Computed properties of Sc2B3C (Imm2)

This crystal was derived from YB2 (P6/mmm) by replacing 25% of the B by C in an ordered pattern, then replacing Y by Sc.

We optimised the atoms and lattice with plane-wave r2SCAN in our DFT code, keeping the symmetry. We then ran RPA@r2SCAN (VASP) on the result. For comparison we relaxed it with PBEsol (our DFT code).

Computing times, on virtual CPUs of a shared AMD EPYC server
Method | k-points | One run
r2SCAN (our DFT code) | 14×14×14 | 90 s on 1 CPU
PBEsol (our DFT code) | 14×14×14 | 60 s on 1 CPU
HSE06 (our DFT code) | 11×11×11 | 51 s on 6 CPUs
RPA@r2SCAN (VASP) | n/a | not given
One run is the wall time to compute the 6-atom cell from scratch, at fixed geometry with those k-points, plus any analysis of its bands, orbitals and charges, which differs between methods. The RPA's time for a cell covers about twenty starts of its program, on the primitive cell and several k-meshes, which count as one run.

The formation energy's elemental references include diamond-cubic C. The RPA's numerical error is about 5 meV per atom in a crystal with a clear gap and 15 in one without, or at times three times that, so it doesn't resolve smaller differences. The density of states is a broadened average over interpolated bands, and can be 20% or more from the value at the Fermi level itself.

data_Sc2B3C
_symmetry_space_group_name_H-M 'Imm2'
_symmetry_Int_Tables_number 44
_cell_length_a 3.03
_cell_length_b 7.124
_cell_length_c 5.254
_cell_angle_alpha 90
_cell_angle_beta 90
_cell_angle_gamma 90
loop_
_atom_site_label
_atom_site_fract_x
_atom_site_fract_y
_atom_site_fract_z
C1 0.5 0 0.1634
B1 0 0 0.6688
B2 0 0 0.3286
B3 0 0.5 0.3396
Sc1 0 0.2505 0.9998

At 0 K, r2SCAN finds no imaginary vibration at the zone centre.

Property | Method and value
Formation energy (eV/atom) | r2SCAN gives −0.839, PBEsol gives −0.834, RPA@r2SCAN gives −0.786
Volume per atom (Å³) | r2SCAN gives 9.45, PBEsol gives 9.24
Bulk modulus (GPa) | PBEsol gives 220
Density of states at E_F (states/eV per atom) | r2SCAN gives 0.21, PBEsol gives 0.22
Shear modulus (GPa) | PBEsol gives 223
Debye temperature from elasticity (K) | PBEsol gives 1158

It has no band gap in r2SCAN, and the states at the Fermi level are mainly Sc d. It has none in HSE06 either.